Trigonal Fe2Co3Pt from first principles

The starting structure is that of CoFe (Pm-3m), with 1/3 of the Fe replaced by Pt in one ordered arrangement.

We optimised the atoms and lattice with plane-wave PBEsol in VASP, keeping the symmetry. We then ran r2SCAN+rVV10 (VASP) on the result. For comparison we relaxed it with the machine-learned potential PET-OMat-S.

Computing times, on virtual CPUs of a shared Intel Xeon server
Method | k-points | One run
PBEsol (VASP) | 12×12×8 | 3.1 min on 2 CPUs
r2SCAN+rVV10 (VASP) | 12×12×8 | 6.9 min on 6 CPUs
PET-OMat-S | n/a | under 1 s on 1 CPU
One run is the wall time to compute the 6-atom cell from scratch, at fixed geometry with those k-points, plus any analysis of its bands, orbitals and charges, which differs between methods.

The density of states is a broadened average over interpolated bands, and can be 20% or more from the value at the Fermi level itself. The spins were started parallel, and another order may lie lower.

Trigonal, P-3m1 (No. 164), with a = 4.006 Å, c = 5.011 Å
Fe 2d (1/3, 2/3, 0.191)
Co 2d (2/3, 1/3, 0.282), 1a (0, 0, 0)
Pt 1b (0, 0, 1/2)

Formation energy (eV/atom): PBEsol gives −0.025, PET-OMat-S gives −0.053
Spin moment per atom (μB): PBEsol gives 1.75, r2SCAN+rVV10 gives 1.88
Volume per atom (Å³): PBEsol gives 11.61, PET-OMat-S gives 12.15
Bulk modulus (GPa): PET-OMat-S gives 181
Density of states at E_F (states/eV per atom): PBEsol gives 0.87, r2SCAN+rVV10 gives 0.75

It has no band gap in PBEsol, and the states at the Fermi level are mainly Co d. The force field EAM disagrees on the bulk modulus, giving 232 GPa.

At 0 K, PET-OMat-S finds no imaginary vibration in a supercell of 48 atoms.